Relaxed structures: VSnSe4

One point defect at a time was put into VSnSe4: Sn-on-V antisite; Cu interstitial. The perfect cell has 24 atoms. Its lattice was held, and the atoms relaxed.

VSnSe4 (P2/m), spin-polarized, relaxed in PBE+D3(BJ):
{"group": "P2/m", "cell": {"a": 5.707, "b": 3.531, "c": 6.668, "beta": 92.26}, "sites": [["Se", "2m", 0.2586, 0, 0.3553], ["Se", "2n", 0.2724, 0.5, 0.8027], ["Sn", "1a", 0, 0, 0], ["V", "1f", 0, 0.5, 0.5]]}

A neutral Sn-on-V antisite in VSnSe4 (P2/m), 24-atom cell, spin-polarized, relaxed in PBE+D3(BJ):
{"group": "C2/m", "cell": {"a": 11.414, "b": 7.062, "c": 14.297, "beta": 111.25}, "sites": [["Se", "4i", 0.0581, 0.5, 0.3456], ["Se", "4i", 0.061, 0, 0.3308], ["Se", "4i", 0.1891, 0, 0.1485], ["Se", "4i", 0.19, 0.5, 0.1524], ["Se", "8j", 0.0849, 0.2528, 0.928], ["Se", "8j", 0.1747, 0.267, 0.5779], ["Sn", "2c", 0, 0, 0.5], ["Sn", "8j", 0.1255, 0.2521, 0.7501], ["V", "2d", 0, 0.5, 0.5], ["V", "4i", 0.2429, 0, 0.9947]]}

A neutral Cu interstitial in VSnSe4 (P2/m), 24-atom cell, spin-polarized, relaxed in PBE+D3(BJ):
25
Lattice="-5.7055 -3.5312 0.1199 5.7055 -3.5312 -0.1199 -0.2455 3.5312 13.3338" pbc="T T T"
Sn 0.451 -3.584 0.248
Se -1.395 -5.28 1.342
Se -1.395 -1.889 1.342
Se -4.159 -3.584 2.251
Se 1.741 -3.584 2.491
V 0.169 -5.473 3.316
V 0.169 -1.696 3.316
Se -1.319 -3.584 4.22
Se -1.369 -0.053 4.319
Se 1.693 -1.73 5.316
Se -4.013 -1.908 5.436
Sn 0.203 -3.584 6.422
Sn -0.005 -0.053 6.659
Se 4.017 -1.722 7.818
Se -1.689 -1.916 7.938
Se 1.233 -0.053 9.042
Se 0.943 -3.584 9.064
Cu -2.473 -0.053 9.162
V -0.425 -1.608 10
V -0.425 1.501 10
Se 3.913 -0.053 10.811
Se -1.708 -0.053 11.367
Se 1.26 -1.857 11.894
Se 1.26 1.751 11.894
Sn 5.336 -0.053 13.078
